Hexagonal LiHo4Fe4Cu3 from first principles

The starting structure is that of LiGdSn (P63mc), with Gd replaced by Ho, Sn replaced by Fe, and the Li on one of its sites replaced by Cu.

VASP relaxed the atoms and the lattice in PBE, with PBE PAW potentials (Li_sv, Fe_pv, Cu, Ho_3), a 520 eV cutoff, Gaussian smearing of 0.1 eV and 4×4×4 k-points along the computed cell's own vectors. The spins are collinear and spin–orbit coupling is left out, so no moment has an orbital part. An atom's moment is the part within a sphere round it, so the atoms' moments needn't add up to the cell's. In a test, such moments on V to Ni lay typically 0.2 to 0.4 μB from measured ordered moments. In a test, a search of spin orders like the one below ended with antiparallel spins for three in four known antiferromagnets, and with parallel ones for seven in eight ferromagnets.

Computing times, on virtual CPUs of a shared server
Method | k-points | Work | Runs | Total CPU time
PBE (VASP) | 4×4×4 | 1 cell of 24 atoms, relaxed | 5 | 7.4 h
A total includes any relaxation, mostly from another method's geometry, and further runs for band edges, spin states, other properties or references, whose cells and meshes can differ.

The 4f electrons of Ho are frozen in the core, as in Ho³⁺, so no computed moment includes theirs. By Hund's rules the free ion has 10 μB, from spin and orbit together, and a crystal's field can lower that. The PBE formation energy is against the pure elements, each relaxed by the same method, and has no fitted corrections. In a test on known compounds, such values lay typically 0.05 eV per atom from measured enthalpies, and over 0.18 in one case of ten.

Property | Method and value
Net spin moment of the 24-atom cell, without the 4f electrons of Ho | PBE gives 15.39 μB
Formation energy | PBE gives 0.093 eV/atom
Volume | PBE gives 17.97 Å³ per atom

In PBE the state given has antiparallel spins that don't cancel, and no gap or one of under 0.1 eV. Its spins started with sizes of 3 μB on Fe. The crystal was first relaxed from a start with parallel spins, and two other patterns of signs were then tried at that geometry. The first state is the one given. The nearest other had antiparallel spins that don't cancel, with a net moment of 11.88 μB for this cell, and lay 43 meV per atom of Fe above it. An order that wasn't tried may lie lower. The relaxation kept the symmetry of the atoms and their starting spins. Any distortions of under 0.02 Å were then averaged out.

As the formation energy is positive, the crystal is unstable against its elements in this method.

The crystal is hexagonal, P63mc (No. 186), with a = 8.425 Å, c = 7.016 Å. These and the sites are of the conventional cell, and the computed one has 24 atoms.

Element | Site | Position | Spin moment in PBE, without the 4f electrons of Ho (μB)
Li | 2b | 1/3, 2/3, 0.3270 | −0.03
Fe | 6c | 0.1647, 0.3294, 0.2863 | 2.37
Fe | 2b | 2/3, 1/3, 0.1832 | 2.37
Cu | 6c | 0.3345, 0.1672, 0.2169 | 0.05
Ho | 6c | 0.0457, 0.5229, 0.0018 | −0.38
Ho | 2a | 0, 0, 0.0035 | −0.32